Relaxed structures from a DFT study of interstitial Ta in ZrO2 (P42/nmc)

They can include metastable forms and reference structures, such as a clean host or a free molecule. Learned potentials proposed many of the starting structures, and made any amorphous part.

A periodic cell (O96TaZr48, charge +4, atomic moments summing to 0.8 μB), relaxed in r2SCAN:
145
Lattice="0 -7.2017 10.4544 7.2017 -10.8025 0 7.2017 10.8025 0" pbc="T T T"
O 4.508 -6.331 0.244
O 8.15 -6.239 0.201
O 4.441 -2.756 0.19
O 8.094 4.472 0.244
O 4.44 4.562 0.203
O 8.167 8.045 0.189
O 8.09 -2.669 0.272
O 11.71 -2.671 0.272
O 8.062 0.902 0.251
O 11.738 0.9 0.251
O 8.004 -9.897 0.479
O 4.59 0.903 0.474
Zr 7.908 -7.89 1.304
Zr 4.502 -4.562 1.295
Zr 8.102 -4.436 1.307
Zr 11.7 -4.44 1.308
Zr 0.716 -1.107 1.295
Zr 4.685 -1.106 1.295
Zr 8.136 -0.881 1.32
Zr 11.665 -0.883 1.319
Ta 2.698 0.908 1.308
Zr 8.135 2.686 1.312
Zr 11.666 2.685 1.312
Zr 4.688 2.908 1.305
Zr 8.097 6.243 1.295
O 9.896 -7.999 2.136
O 2.702 -0.98 2.15
O 2.699 -4.465 2.327
O 6.251 -8.136 2.412
O 6.3 -4.5 2.351
O 9.9 -4.522 2.364
O 9.901 -0.897 2.379
O 13.46 -0.859 2.409
O 6.34 -0.846 2.409
O 6.349 2.668 2.411
O 9.901 2.697 2.357
O 6.3 6.302 2.351
O 0.872 -2.676 2.849
O 4.528 -2.675 2.849
O 8.359 -9.895 2.91
O 4.491 -6.29 2.853
O 8.072 -6.322 2.867
O 8.105 -2.699 2.871
O 11.694 -2.704 2.871
O 4.237 0.922 2.906
O 8.105 0.902 2.876
O 11.701 0.9 2.875
O 4.526 4.479 2.867
O 8.108 4.513 2.853
Zr 6.31 -9.91 3.93
Zr 2.699 -6.322 3.924
Zr 6.271 -6.294 3.949
Zr 9.899 -6.238 3.905
Zr 2.7 -2.763 3.89
Zr 9.9 -2.679 3.925
Zr 6.298 0.894 3.932
Zr 9.903 0.901 3.916
Zr 6.328 4.51 3.95
Zr 6.316 -2.701 3.952
Zr 13.484 -2.699 3.95
Zr 2.7 0.895 4.329
O 2.697 -4.508 4.923
O 6.348 -11.695 4.979
O 6.334 -8.11 4.985
O 9.9 -8.013 5.016
O 6.291 -4.5 4.977
O 9.899 -4.482 4.968
O 13.51 -4.499 4.979
O 2.705 -0.991 5.032
O 6.254 -0.892 4.98
O 9.901 -0.887 4.993
O 6.268 2.696 4.984
O 9.9 2.678 4.95
O 4.564 -9.913 5.443
O 8.034 0.89 5.443
O 4.507 -6.314 5.465
O 8.084 -6.269 5.489
O 11.716 -6.27 5.488
O 0.879 -2.718 5.463
O 4.522 -2.721 5.464
O 8.085 -2.686 5.476
O 11.716 -2.685 5.476
O 8.093 4.49 5.464
O 8.128 -9.903 5.565
O 4.474 0.9 5.563
Zr 4.556 -8.135 6.495
Zr 0.84 -4.49 6.5
Zr 4.565 -4.497 6.501
Zr 8.115 -4.479 6.534
Zr 11.691 -4.481 6.534
Zr 8.109 -0.89 6.529
Zr 11.69 -0.893 6.529
Zr 8.041 2.675 6.496
Zr 8.089 -11.759 6.573
Zr 8.098 -8.043 6.567
Zr 11.707 -8.046 6.568
Zr 4.508 -0.962 6.57
O 2.699 -8.079 7.507
O 2.7 -4.518 7.5
O 9.902 -11.775 7.623
O 6.286 -11.715 7.593
O 6.321 -8.115 7.601
O 9.901 -8.099 7.612
O 6.337 -4.468 7.593
O 9.902 -4.521 7.59
O 13.468 -4.472 7.592
O 6.314 -0.911 7.593
O 9.901 -0.815 7.589
O 6.278 2.683 7.603
O 0.811 -6.299 8.048
O 4.589 -6.289 8.047
O 8.095 -13.531 8.08
O 4.501 -9.863 8.065
O 8.112 -9.942 8.126
O 8.096 -6.312 8.109
O 11.706 -6.311 8.108
O 4.505 -2.726 8.082
O 8.132 -2.67 8.083
O 11.673 -2.67 8.083
O 4.486 0.863 8.126
O 8.1 0.936 8.065
Zr 2.701 -6.297 8.74
Zr 6.275 -13.478 9.109
Zr 2.699 -9.933 9.114
Zr 6.311 -9.925 9.109
Zr 9.902 -6.308 9.144
Zr 2.7 -2.666 9.136
Zr 6.329 -2.676 9.108
Zr 6.286 0.877 9.108
Zr 9.9 -9.889 9.158
Zr 6.342 -6.301 9.173
Zr 13.462 -6.303 9.174
Zr 9.902 -2.721 9.152
O 6.331 -15.275 10.205
O 6.295 -11.702 10.197
O 9.899 -11.675 10.197
O 6.266 -8.128 10.208
O 9.899 -8.08 10.233
O 13.539 -8.13 10.21
O 2.695 -7.832 10.171
O 2.696 -4.758 10.162
O 6.265 -4.471 10.208
O 9.903 -4.524 10.214
O 6.304 -0.9 10.196
O 9.905 -0.931 10.163

A periodic cell (O40TaZr20, charge +5), relaxed in HSE06:
61
Lattice="3.6008 7.2017 -5.2272 3.6008 7.2017 5.2272 7.2017 -3.6008 -5.2272" pbc="T T T"
O 9.824 2.664 -7.99
O 8.094 4.511 -7.618
Zr 9.965 4.456 -6.569
Zr 6.322 4.573 -6.513
O 6.257 6.511 -5.595
O 6.275 2.699 -5.463
O 9.913 2.694 -5.445
O 9.904 6.294 -5.425
O 13.57 9.874 -5.417
O 8.091 0.947 -5.076
O 4.523 4.438 -5.058
O 8.086 4.47 -5.061
O 11.67 8.17 -5.039
O 8.035 8.088 -4.769
O 4.487 8.079 -4.717
Zr 7.853 -0.684 -3.954
Zr 8.108 2.71 -3.987
Zr 11.735 6.407 -3.956
Ta 6.272 8.042 -3.972
Zr 4.641 2.666 -3.928
Zr 4.249 6.02 -3.889
Zr 8.387 6.088 -3.908
Zr 11.679 9.891 -3.869
Zr 8.295 10.129 -3.918
O 6.309 6.287 -3.171
O 6.277 9.786 -3.128
O 2.733 2.681 -2.959
O 6.27 -0.974 -2.793
O 6.384 2.72 -2.821
O 9.826 2.663 -2.811
O 9.979 6.308 -2.78
O 9.925 9.883 -2.786
O 8.096 0.798 -2.425
O 4.608 0.92 -2.403
O 4.495 4.489 -2.411
O 8.128 4.572 -2.406
O 11.691 8.058 -2.401
O 8.087 11.673 -2.424
O 4.683 7.968 -2.296
O 7.923 8.041 -2.324
Zr 2.716 0.896 -1.734
Zr 6.358 0.88 -1.309
Zr 2.654 4.427 -1.286
Zr 6.303 4.438 -1.326
Zr 9.875 4.489 -1.29
Zr 9.834 8.121 -1.344
Zr 6.302 11.752 -1.316
Zr 6.3 8.088 -0.96
O 2.624 2.485 -0.35
O 6.343 6.199 -0.273
O 6.23 9.974 -0.287
O 6.207 2.694 -0.207
O 9.897 6.294 -0.202
O 8.12 4.411 0.198
O 4.436 4.524 0.173
O 4.512 8.108 0.3
O 8.086 8.074 0.286
Zr 8.091 6.171 1.282
Zr 4.377 6.309 1.307
O 6.282 6.29 2.274
O 4.421 8.027 2.847

A periodic cell (O40TaZr20, charge +4, net moment 1 μB), relaxed in HSE06:
61
Lattice="3.6008 7.2017 -5.2272 3.6008 7.2017 5.2272 7.2017 -3.6008 -5.2272" pbc="T T T"
O 9.893 2.695 -8.026
O 8.118 4.501 -7.602
Zr 9.977 4.467 -6.58
Zr 6.341 4.509 -6.516
O 6.296 2.662 -5.481
O 9.935 2.708 -5.481
O 6.324 6.577 -5.493
O 13.559 9.813 -5.466
O 9.934 6.243 -5.433
O 8.145 0.919 -5.061
O 4.626 4.46 -5.068
O 8.077 4.453 -5.056
O 11.631 8.137 -4.992
O 8.23 8.091 -4.747
Zr 8.117 2.686 -3.962
Zr 7.909 -0.725 -3.922
Zr 4.615 2.7 -3.931
Zr 4.346 6.08 -3.942
Zr 8.319 6.099 -3.924
Zr 11.702 6.389 -3.919
Ta 6.317 8.094 -3.922
Zr 11.723 9.886 -3.891
Zr 8.296 10.093 -3.936
O 6.333 6.192 -3.08
O 6.299 10.005 -3.1
O 9.866 2.599 -2.864
O 2.721 2.672 -2.917
O 6.367 2.775 -2.865
O 6.291 -1.002 -2.787
O 9.938 6.385 -2.791
O 9.952 9.887 -2.795
O 4.617 0.922 -2.385
O 8.042 0.856 -2.39
O 4.484 4.473 -2.425
O 8.191 4.519 -2.39
O 11.725 8.075 -2.377
O 8.151 11.702 -2.424
O 4.793 8.078 -2.336
O 7.84 8.128 -2.336
Zr 2.715 0.886 -1.723
Zr 6.327 4.476 -1.406
Zr 9.871 8.106 -1.35
Zr 6.305 11.693 -1.409
Zr 2.697 4.455 -1.286
Zr 6.322 0.891 -1.22
Zr 9.911 4.478 -1.22
Zr 6.319 8.082 -0.89
O 2.706 2.401 -0.279
O 6.278 2.759 -0.237
O 6.345 6.178 -0.226
O 9.9 6.328 -0.207
O 6.29 9.991 -0.234
O 8.206 4.434 0.236
O 4.408 4.512 0.16
O 4.541 8.096 0.301
O 8.09 8.073 0.304
O 0.803 0.885 0.48
Zr 8.13 6.181 1.312
Zr 4.416 6.269 1.297
O 6.309 6.299 2.317
O 4.413 8.056 2.839

A periodic cell (O40TaZr20, charge +3), relaxed in HSE06:
61
Lattice="3.6008 7.2017 -5.2272 3.6008 7.2017 5.2272 7.2017 -3.6008 -5.2272" pbc="T T T"
O 9.9 2.708 -8.035
O 8.116 4.504 -7.594
Zr 9.981 4.47 -6.587
Zr 6.337 4.501 -6.515
O 6.293 2.655 -5.49
O 9.933 2.715 -5.489
O 6.321 6.589 -5.488
O 13.535 9.806 -5.479
O 9.958 6.224 -5.439
O 8.161 0.913 -5.053
O 4.645 4.477 -5.061
O 8.053 4.461 -5.046
O 11.62 8.127 -4.973
O 8.286 8.083 -4.774
Zr 8.117 2.689 -3.958
Zr 7.959 -0.756 -3.919
Zr 4.601 2.727 -3.935
Zr 4.384 6.133 -3.945
Zr 8.268 6.133 -3.92
Zr 11.678 6.375 -3.915
Ta 6.317 8.094 -3.921
Zr 11.726 9.886 -3.896
Zr 8.257 10.041 -3.939
O 6.329 6.138 -3.05
O 6.303 10.06 -3.073
O 9.877 2.587 -2.885
O 2.711 2.66 -2.919
O 6.356 2.789 -2.888
O 6.307 -1.014 -2.792
O 9.923 6.395 -2.795
O 9.946 9.875 -2.805
O 4.622 0.917 -2.383
O 8.033 0.884 -2.376
O 4.468 4.449 -2.416
O 8.2 4.491 -2.376
O 11.727 8.073 -2.37
O 8.166 11.725 -2.417
O 4.799 8.078 -2.343
O 7.834 8.125 -2.342
Zr 2.715 0.885 -1.734
Zr 6.328 4.473 -1.422
Zr 9.877 8.103 -1.355
Zr 6.304 11.695 -1.424
Zr 2.702 4.458 -1.283
Zr 6.322 0.887 -1.204
Zr 9.912 4.481 -1.204
Zr 6.322 8.08 -0.879
O 2.711 2.393 -0.274
O 6.301 2.766 -0.252
O 6.34 6.172 -0.224
O 9.874 6.346 -0.213
O 6.296 9.995 -0.234
O 4.389 4.497 0.167
O 8.217 4.444 0.254
O 4.555 8.085 0.3
O 8.072 8.084 0.31
O 0.748 0.892 0.451
Zr 4.428 6.243 1.294
Zr 8.153 6.192 1.316
O 6.319 6.311 2.315
O 4.409 8.062 2.836

A periodic cell (O40TaZr20, charge +2, net moment 1 μB), relaxed in HSE06:
61
Lattice="3.6008 7.2017 -5.2272 3.6008 7.2017 5.2272 7.2017 -3.6008 -5.2272" pbc="T T T"
O 9.878 2.715 -8.062
O 8.102 4.518 -7.582
Zr 9.955 4.467 -6.601
Zr 6.338 4.517 -6.48
O 6.286 2.663 -5.495
O 9.946 2.71 -5.495
O 9.94 6.23 -5.453
O 13.525 9.824 -5.484
O 6.321 6.423 -5.448
O 8.152 0.929 -5.018
O 8.077 4.445 -5.014
O 4.568 4.451 -5.039
O 11.635 8.107 -4.971
O 8.211 8.086 -4.911
Zr 7.971 -0.773 -3.917
Zr 4.567 2.687 -3.93
Zr 8.117 2.686 -3.929
Zr 4.381 6.142 -3.938
Zr 8.261 6.148 -3.917
Zr 11.716 6.338 -3.923
Ta 6.316 8.091 -3.925
Zr 11.72 9.886 -3.92
Zr 8.257 10.035 -3.935
O 2.714 2.639 -2.888
O 9.898 2.607 -2.881
O 6.336 2.768 -2.882
O 6.317 6.201 -2.932
O 6.316 9.986 -2.943
O 6.282 -0.958 -2.813
O 9.951 6.337 -2.815
O 9.961 9.864 -2.834
O 4.581 0.921 -2.393
O 8.055 0.884 -2.367
O 4.463 4.465 -2.401
O 8.179 4.491 -2.366
O 4.65 8.087 -2.4
O 7.984 8.1 -2.4
O 11.737 8.061 -2.358
O 8.172 11.712 -2.4
Zr 2.715 0.886 -1.588
Zr 6.31 4.493 -1.394
Zr 9.884 8.107 -1.374
Zr 6.324 11.679 -1.396
Zr 2.697 4.455 -1.253
Zr 6.308 0.878 -1.231
Zr 9.925 4.492 -1.23
Zr 6.317 8.082 -1.034
O 6.312 2.749 -0.257
O 2.711 2.551 -0.226
O 6.349 6.217 -0.226
O 9.896 6.344 -0.226
O 6.285 9.953 -0.232
O 4.462 4.522 0.188
O 0.822 0.888 0.314
O 8.203 4.466 0.259
O 4.567 8.086 0.263
O 8.064 8.086 0.265
Zr 8.118 6.233 1.307
Zr 4.465 6.284 1.299
O 6.318 6.334 2.343
O 4.451 8.056 2.832

A periodic cell (O40TaZr20, charge +1), relaxed in HSE06:
61
Lattice="3.6008 7.2017 -5.2272 3.6008 7.2017 5.2272 7.2017 -3.6008 -5.2272" pbc="T T T"
O 9.854 2.72 -8.07
O 8.088 4.533 -7.578
Zr 9.929 4.482 -6.598
Zr 6.321 4.525 -6.48
O 6.272 2.683 -5.501
O 9.938 2.716 -5.502
O 9.915 6.252 -5.463
O 13.505 9.846 -5.488
O 6.31 6.378 -5.404
O 8.124 0.949 -5.009
O 8.086 4.449 -5.01
O 4.526 4.456 -5.031
O 8.18 8.1 -4.982
O 11.636 8.11 -4.965
Zr 7.97 -0.775 -3.918
Zr 4.53 2.682 -3.929
Zr 8.104 2.699 -3.917
Zr 4.376 6.167 -3.933
Zr 8.239 6.172 -3.919
Zr 11.723 6.328 -3.921
Ta 6.304 8.101 -3.925
Zr 11.705 9.902 -3.935
Zr 8.232 10.036 -3.933
O 9.897 2.63 -2.887
O 2.702 2.665 -2.854
O 6.311 2.769 -2.886
O 6.303 6.225 -2.868
O 6.304 9.974 -2.865
O 6.258 -0.923 -2.821
O 9.949 6.324 -2.82
O 9.955 9.882 -2.841
O 4.548 0.932 -2.409
O 8.049 0.9 -2.364
O 4.454 4.49 -2.388
O 8.16 4.499 -2.363
O 4.58 8.096 -2.449
O 8.027 8.105 -2.447
O 8.154 11.712 -2.389
O 11.722 8.069 -2.349
Zr 2.701 0.899 -1.481
Zr 6.297 4.529 -1.373
Zr 9.879 8.118 -1.372
Zr 6.31 11.674 -1.374
Zr 6.275 0.893 -1.25
Zr 2.686 4.474 -1.252
Zr 9.932 4.507 -1.251
Zr 6.303 8.103 -1.144
O 6.305 2.755 -0.261
O 2.7 2.622 -0.175
O 6.336 6.257 -0.214
O 9.895 6.35 -0.235
O 6.271 9.947 -0.212
O 0.83 0.899 0.24
O 4.481 4.546 0.197
O 4.537 8.102 0.23
O 8.069 8.102 0.232
O 8.172 4.493 0.261
Zr 4.476 6.32 1.296
Zr 8.085 6.275 1.307
O 6.303 6.335 2.372
O 4.458 8.069 2.815

A periodic cell (O40TaZr20, charge +5), relaxed in DD-RSH-CAM:
61
Lattice="3.6008 7.2017 -5.2272 3.6008 7.2017 5.2272 7.2017 -3.6008 -5.2272" pbc="T T T"
O 9.824 2.67 -8
O 8.089 4.515 -7.607
Zr 9.963 4.456 -6.573
Zr 6.321 4.57 -6.51
O 6.266 6.515 -5.609
O 6.269 2.694 -5.474
O 9.917 2.698 -5.457
O 9.901 6.292 -5.437
O 13.578 9.875 -5.43
O 8.096 0.949 -5.067
O 8.083 4.465 -5.052
O 4.526 4.437 -5.048
O 11.665 8.173 -5.028
O 4.492 8.079 -4.699
O 8.039 8.09 -4.743
Zr 7.849 -0.681 -3.956
Zr 8.108 2.708 -3.99
Zr 11.736 6.41 -3.957
Ta 6.274 8.046 -3.97
Zr 4.642 2.663 -3.927
Zr 4.247 6.018 -3.89
Zr 8.386 6.083 -3.91
Zr 11.682 9.89 -3.867
Zr 8.302 10.134 -3.918
O 6.308 6.29 -3.187
O 6.28 9.792 -3.15
O 2.732 2.673 -2.977
O 6.266 -0.978 -2.804
O 6.387 2.725 -2.833
O 9.821 2.657 -2.825
O 9.978 6.314 -2.792
O 9.93 9.876 -2.797
O 8.094 0.79 -2.415
O 4.614 0.927 -2.385
O 4.494 4.492 -2.403
O 8.126 4.579 -2.397
O 11.696 8.054 -2.39
O 8.09 11.671 -2.413
O 4.689 7.973 -2.278
O 7.916 8.045 -2.302
Zr 2.713 0.895 -1.745
Zr 6.362 0.878 -1.31
Zr 2.655 4.43 -1.285
Zr 6.301 4.434 -1.324
Zr 9.868 4.49 -1.294
Zr 9.835 8.119 -1.348
Zr 6.304 11.755 -1.314
Zr 6.3 8.085 -0.945
O 2.625 2.48 -0.369
O 6.349 6.19 -0.285
O 6.224 9.98 -0.301
O 6.202 2.695 -0.218
O 9.901 6.294 -0.212
O 8.125 4.406 0.21
O 4.432 4.526 0.182
O 4.516 8.109 0.316
O 8.082 8.071 0.306
Zr 8.086 6.166 1.282
Zr 4.374 6.312 1.308
O 6.28 6.295 2.26
O 4.411 8.02 2.862

A periodic cell (O40TaZr20, charge +4, net moment 1 μB), relaxed in DD-RSH-CAM:
61
Lattice="3.6008 7.2017 -5.2272 3.6008 7.2017 5.2272 7.2017 -3.6008 -5.2272" pbc="T T T"
O 9.892 2.696 -8.04
O 8.115 4.505 -7.587
Zr 9.975 4.469 -6.584
Zr 6.339 4.507 -6.513
O 6.291 2.659 -5.496
O 9.939 2.711 -5.496
O 6.324 6.586 -5.506
O 13.566 9.813 -5.476
O 9.929 6.241 -5.441
O 4.63 4.46 -5.054
O 8.146 0.921 -5.047
O 8.076 4.452 -5.043
O 11.625 8.14 -4.978
O 8.225 8.09 -4.728
Zr 8.117 2.686 -3.965
Zr 7.911 -0.726 -3.922
Zr 4.617 2.699 -3.931
Zr 4.347 6.081 -3.942
Zr 8.317 6.1 -3.925
Zr 11.703 6.39 -3.919
Ta 6.317 8.093 -3.923
Zr 11.723 9.886 -3.888
Zr 8.294 10.092 -3.936
O 6.333 6.196 -3.1
O 6.299 10 -3.118
O 9.864 2.594 -2.879
O 2.722 2.665 -2.929
O 6.369 2.78 -2.88
O 6.291 -1.005 -2.801
O 9.938 6.388 -2.805
O 9.953 9.887 -2.809
O 8.042 0.849 -2.379
O 4.621 0.925 -2.371
O 4.482 4.478 -2.418
O 8.191 4.526 -2.379
O 11.728 8.071 -2.362
O 8.153 11.698 -2.417
O 4.801 8.078 -2.323
O 7.832 8.127 -2.324
Zr 2.715 0.886 -1.726
Zr 6.325 4.475 -1.409
Zr 9.873 8.104 -1.354
Zr 6.307 11.694 -1.412
Zr 2.699 4.457 -1.282
Zr 6.323 0.889 -1.218
Zr 9.909 4.48 -1.217
Zr 6.319 8.083 -0.887
O 2.706 2.393 -0.292
O 6.271 2.759 -0.248
O 6.348 6.175 -0.24
O 9.905 6.33 -0.215
O 6.287 9.995 -0.247
O 4.405 4.512 0.174
O 8.212 4.432 0.251
O 4.549 8.096 0.313
O 8.082 8.073 0.317
O 0.807 0.885 0.499
Zr 8.129 6.18 1.312
Zr 4.415 6.27 1.297
O 6.309 6.306 2.305
O 4.41 8.053 2.853

A periodic cell (O40TaZr20, charge +3), relaxed in DD-RSH-CAM:
61
Lattice="3.6008 7.2017 -5.2272 3.6008 7.2017 5.2272 7.2017 -3.6008 -5.2272" pbc="T T T"
O 9.893 2.719 -8.046
O 8.111 4.508 -7.58
Zr 9.973 4.473 -6.594
Zr 6.335 4.493 -6.508
O 6.287 2.648 -5.502
O 9.94 2.721 -5.503
O 6.321 6.602 -5.497
O 13.54 9.797 -5.498
O 9.957 6.217 -5.443
O 4.657 4.476 -5.056
O 8.169 0.92 -5.042
O 8.046 4.453 -5.034
O 11.601 8.13 -4.954
O 8.294 8.081 -4.748
Zr 8.116 2.686 -3.958
Zr 7.964 -0.755 -3.916
Zr 4.602 2.727 -3.939
Zr 4.38 6.137 -3.949
Zr 8.266 6.13 -3.917
Zr 11.678 6.376 -3.912
Ta 6.315 8.093 -3.922
Zr 11.723 9.886 -3.893
Zr 8.262 10.041 -3.942
O 6.325 6.124 -3.081
O 6.308 10.068 -3.096
O 2.713 2.649 -2.936
O 9.874 2.57 -2.903
O 6.359 2.805 -2.903
O 6.309 -1.029 -2.799
O 9.924 6.411 -2.803
O 9.952 9.865 -2.813
O 4.634 0.92 -2.37
O 8.025 0.876 -2.359
O 4.46 4.45 -2.414
O 8.209 4.498 -2.359
O 11.734 8.069 -2.357
O 8.174 11.725 -2.413
O 4.812 8.075 -2.335
O 7.819 8.124 -2.335
Zr 2.715 0.887 -1.745
Zr 6.324 4.477 -1.435
Zr 9.881 8.098 -1.364
Zr 6.308 11.693 -1.437
Zr 2.704 4.467 -1.276
Zr 6.318 0.886 -1.19
Zr 9.914 4.482 -1.19
Zr 6.32 8.083 -0.867
O 2.711 2.38 -0.28
O 6.296 2.775 -0.27
O 6.344 6.16 -0.24
O 9.877 6.353 -0.216
O 6.292 10.01 -0.247
O 4.376 4.498 0.171
O 8.236 4.441 0.274
O 4.567 8.086 0.321
O 8.062 8.083 0.329
O 0.738 0.895 0.476
Zr 4.429 6.243 1.29
Zr 8.154 6.193 1.319
O 6.318 6.323 2.297
O 4.396 8.059 2.852

A periodic cell (O40TaZr20, charge +2, net moment 1 μB), relaxed in DD-RSH-CAM:
61
Lattice="3.6008 7.2017 -5.2272 3.6008 7.2017 5.2272 7.2017 -3.6008 -5.2272" pbc="T T T"
O 9.878 2.72 -8.078
O 8.098 4.522 -7.566
Zr 9.954 4.469 -6.607
Zr 6.337 4.516 -6.475
O 6.282 2.659 -5.511
O 9.95 2.713 -5.511
O 9.936 6.227 -5.463
O 6.32 6.429 -5.462
O 13.53 9.822 -5.496
O 8.156 0.929 -5.002
O 8.073 4.444 -4.998
O 4.571 4.451 -5.023
O 11.63 8.107 -4.956
O 8.216 8.086 -4.892
Zr 7.973 -0.773 -3.917
Zr 4.567 2.686 -3.929
Zr 8.117 2.686 -3.929
Zr 4.382 6.144 -3.938
Zr 8.259 6.148 -3.917
Zr 11.716 6.338 -3.923
Ta 6.316 8.09 -3.925
Zr 11.72 9.886 -3.92
Zr 8.257 10.034 -3.935
O 6.316 6.196 -2.952
O 6.317 9.991 -2.962
O 2.714 2.63 -2.901
O 9.897 2.602 -2.896
O 6.336 2.773 -2.896
O 6.282 -0.96 -2.828
O 9.951 6.34 -2.83
O 9.961 9.86 -2.849
O 4.584 0.923 -2.378
O 8.053 0.879 -2.355
O 4.46 4.469 -2.39
O 8.18 4.497 -2.354
O 4.656 8.087 -2.386
O 7.978 8.099 -2.386
O 8.175 11.709 -2.389
O 11.741 8.057 -2.342
Zr 2.715 0.886 -1.593
Zr 6.308 4.492 -1.399
Zr 9.885 8.105 -1.38
Zr 6.325 11.679 -1.401
Zr 6.309 0.876 -1.227
Zr 2.698 4.457 -1.247
Zr 9.925 4.494 -1.226
Zr 6.317 8.082 -1.029
O 6.307 2.751 -0.269
O 2.712 2.544 -0.24
O 6.351 6.215 -0.241
O 9.9 6.347 -0.237
O 6.284 9.955 -0.247
O 4.46 4.522 0.203
O 0.817 0.889 0.333
O 8.208 4.466 0.273
O 4.576 8.086 0.276
O 8.055 8.086 0.277
Zr 8.117 6.233 1.307
Zr 4.465 6.285 1.3
O 6.317 6.343 2.33
O 4.448 8.054 2.847

A periodic cell (O40TaZr20, charge +1), relaxed in DD-RSH-CAM:
61
Lattice="3.6008 7.2017 -5.2272 3.6008 7.2017 5.2272 7.2017 -3.6008 -5.2272" pbc="T T T"
O 9.853 2.725 -8.088
O 8.084 4.536 -7.56
Zr 9.928 4.484 -6.603
Zr 6.32 4.524 -6.475
O 6.269 2.68 -5.519
O 9.941 2.719 -5.52
O 9.911 6.249 -5.476
O 13.509 9.844 -5.502
O 6.309 6.382 -5.416
O 8.129 0.949 -4.991
O 8.08 4.449 -4.992
O 4.527 4.455 -5.013
O 8.187 8.1 -4.966
O 11.631 8.109 -4.949
Zr 7.972 -0.775 -3.917
Zr 4.529 2.68 -3.928
Zr 8.104 2.699 -3.915
Zr 4.378 6.168 -3.933
Zr 8.237 6.173 -3.919
Zr 11.724 6.327 -3.922
Ta 6.304 8.102 -3.925
Zr 11.705 9.902 -3.937
Zr 8.231 10.035 -3.933
O 9.897 2.626 -2.902
O 2.702 2.659 -2.867
O 6.311 2.773 -2.902
O 6.303 6.218 -2.885
O 9.955 9.876 -2.859
O 6.304 9.981 -2.881
O 6.258 -0.925 -2.839
O 9.949 6.326 -2.838
O 4.549 0.934 -2.394
O 4.451 4.494 -2.375
O 4.584 8.097 -2.438
O 8.023 8.104 -2.435
O 8.157 11.708 -2.375
O 8.046 0.896 -2.35
O 8.162 4.503 -2.35
O 11.726 8.066 -2.332
Zr 2.701 0.899 -1.482
Zr 6.296 4.53 -1.377
Zr 9.88 8.117 -1.377
Zr 6.312 11.674 -1.379
Zr 6.274 0.891 -1.246
Zr 2.687 4.476 -1.247
Zr 9.933 4.508 -1.247
Zr 6.303 8.103 -1.143
O 6.3 2.757 -0.274
O 2.701 2.618 -0.187
O 6.338 6.256 -0.23
O 9.9 6.352 -0.248
O 6.269 9.949 -0.227
O 4.48 4.546 0.214
O 4.544 8.102 0.243
O 8.062 8.102 0.244
O 0.823 0.9 0.257
O 8.176 4.494 0.277
Zr 4.477 6.322 1.297
Zr 8.083 6.276 1.306
O 6.303 6.342 2.359
O 4.457 8.067 2.831
